Trigonal CuAlAsI from first principles

This crystal was derived from CuAlAsBr (R3m; itself made from ZnSe by substitution) by replacing Br by I.

How was it computed?
VASP relaxed the cell in PBE+D3(BJ), with PBE PAW potentials (Al, Cu, As, I), a 500 eV cutoff, Gaussian smearing of 0.1 eV.

Computing times, on virtual CPUs of a shared server
Method | k-points | One run
PBE+D3(BJ) (VASP) | 10×10×10 | not given
r2SCAN+D3(BJ) (GPAW) | 10×10×10 | 9.6 min on 6 CPUs
One run is the wall time to compute the 4-atom cell from scratch, at fixed geometry with those k-points, plus any analysis of its bands, orbitals and charges, which differs between methods.

The density of states is a broadened average over interpolated bands, and can be 20% or more from the value at the Fermi level itself. The formation energy's elemental references include the I2 molecule. The Fermi velocity is from interpolated bands, which at times puts it 10 to 20% too low.

Where are the atoms?
Trigonal, R3m (No. 160, hexagonal axes), with a = 3.841 Å, c = 21.099 Å
Al 3a (0, 0, 0.9624)
Cu 3a (0, 0, 0.5574)
As 3a (0, 0, 0.8492)
I 3a (0, 0, 0.3809)

What does the calculation predict?
Formation energy (eV/atom): PBE+D3(BJ) gives −0.018
Volume per atom (Å³): PBE+D3(BJ) gives 22.46
Density of states at E_F (states/eV per atom): PBE+D3(BJ) gives 0.36
Mean Fermi velocity (10⁵ m/s): PBE+D3(BJ) gives 7.2

It has no band gap in PBE+D3(BJ).